Ti2Pd4Ni2B (I4/mmm)

This crystal was derived from Ti2Rh4Ni2B (I4/mmm) by replacing Rh by Pd.

The geometry is from PBEsol (420 eV cutoff) under symmetry constraints. Values from the hybrid HSE06, the machine-learned potential MACE-MPA-0 and r2SCAN follow a separate relaxation.

Computing times, on virtual CPUs of a shared AMD EPYC server
Method | k-points | One run
PBEsol | 8×8×8 | 79 s on 1 CPU
r2SCAN | 8×8×8 | 65 s on 1 CPU
HSE06 | 8×8×8 | 85 s on 16 CPUs
MACE-MPA-0 | n/a | under 1 s on 1 CPU
One run is the wall time to compute the 9-atom cell from scratch, at fixed geometry with those k-points, plus any analysis of its bands, orbitals and charges, which differs between methods.

A machine-learned potential finds that this structure, once disturbed, distorts and gains at least 90 meV per atom. HSE06 tends to make a metal's bands too wide and its moments too large, so a GGA is often nearer to measurement. The density of states is a broadened average over interpolated bands, and can be 20% or more from the value at the Fermi level itself. The spins were started parallel, and another order may lie lower.

The crystal is tetragonal (I4/mmm). Its primitive cell in POSCAR format:
Ti2Pd4Ni2B
1.0
0 3.7631 -3.9596
0 3.7631 3.9596
3.9596 -3.7631 0
B Ti Ni Pd
1 2 2 4
Direct
0 0 0
0.75 0.25 0.5
0.25 0.75 0.5
0.2576 0.2576 0
0.7424 0.7424 0
0.2608 0.2608 0.5216
0.7392 0.7392 0.4784
0.2608 0.7392 0
0.7392 0.2608 0

At 0 K, PBEsol finds it unstable against strain.

Property | Method and value
Formation energy (eV/atom) | PBEsol gives −0.383, MACE-MPA-0 gives −0.412, r2SCAN gives −0.359
Spin moment per atom (μB) | PBEsol gives 0.27, HSE06 gives 0.34, r2SCAN gives 0.32
Volume per atom (Å³) | PBEsol gives 13.11, MACE-MPA-0 gives 13.54, r2SCAN gives 13.38
Density of states at E_F (states/eV per atom) | PBEsol gives 1.47, HSE06 gives 0.38, r2SCAN gives 1.04
Highest phonon at Γ (cm⁻¹) | PBEsol gives 607, MACE-MPA-0 gives 561, r2SCAN gives 597

It has no band gap in PBEsol. It has none in HSE06 either.